Relaxed structures: AlIn3P4

A uniaxial stress strained AlIn3P4 along [111]. Positive strain is tensile. The atoms and the rest of the lattice relaxed, so that the only stress is the imposed one.

AlIn3P4 (P-43m), -1% uniaxial strain along [111], relaxed in r2SCAN:
{"group": "R3m", "cell": {"a": 8.212, "c": 9.935}, "sites": [["Al", "3a", 0, 0, 0.4998], ["In", "9b", 0.1668, 0.3336, 0.8325], ["P", "3a", 0, 0, 0.7395], ["P", "9b", 0.1744, 0.3487, 0.0877]]}

AlIn3P4 (P-43m), -1% uniaxial strain along [111], relaxed in PBEsol:
{"group": "R3m", "cell": {"a": 8.18, "c": 9.894}, "sites": [["Al", "3a", 0, 0, 0.4997], ["In", "9b", 0.1668, 0.3336, 0.8325], ["P", "3a", 0, 0, 0.7399], ["P", "9b", 0.1741, 0.3481, 0.0877]]}

AlIn3P4 (P-43m), -2% uniaxial strain along [111], relaxed in r2SCAN:
{"group": "R3m", "cell": {"a": 8.231, "c": 9.834}, "sites": [["Al", "3a", 0, 0, 0.4995], ["In", "9b", 0.1669, 0.3339, 0.8316], ["P", "3a", 0, 0, 0.7405], ["P", "9b", 0.1745, 0.3489, 0.0884]]}

AlIn3P4 (P-43m), -2% uniaxial strain along [111], relaxed in PBEsol:
{"group": "R3m", "cell": {"a": 8.2, "c": 9.794}, "sites": [["Al", "3a", 0, 0, 0.4994], ["In", "9b", 0.1669, 0.3338, 0.8316], ["P", "3a", 0, 0, 0.7409], ["P", "9b", 0.1742, 0.3483, 0.0884]]}

AlIn3P4 (P-43m), -3% uniaxial strain along [111], relaxed in r2SCAN:
{"group": "R3m", "cell": {"a": 8.251, "c": 9.734}, "sites": [["Al", "3a", 0, 0, 0.4993], ["In", "9b", 0.1671, 0.3341, 0.8306], ["P", "3a", 0, 0, 0.7416], ["P", "9b", 0.1746, 0.3491, 0.0891]]}

AlIn3P4 (P-43m), -3% uniaxial strain along [111], relaxed in PBEsol:
{"group": "R3m", "cell": {"a": 8.221, "c": 9.694}, "sites": [["Al", "3a", 0, 0, 0.499], ["In", "9b", 0.167, 0.334, 0.8306], ["P", "3a", 0, 0, 0.7419], ["P", "9b", 0.1742, 0.3485, 0.0891]]}

AlIn3P4 (P-43m), -3% uniaxial strain along [111], other dimensions held, relaxed in r2SCAN:
{"group": "R3m", "cell": {"a": 8.194, "c": 9.734}, "sites": [["Al", "3a", 0, 0, 0.4994], ["In", "9b", 0.167, 0.3341, 0.831], ["P", "3a", 0, 0, 0.7411], ["P", "9b", 0.1746, 0.3491, 0.0888]]}

AlIn3P4 (P-43m), -3% uniaxial strain along [111], other dimensions held, relaxed in PBEsol:
{"group": "R3m", "cell": {"a": 8.16, "c": 9.694}, "sites": [["Al", "3a", 0, 0, 0.4992], ["In", "9b", 0.167, 0.334, 0.831], ["P", "3a", 0, 0, 0.7414], ["P", "9b", 0.1743, 0.3485, 0.0888]]}
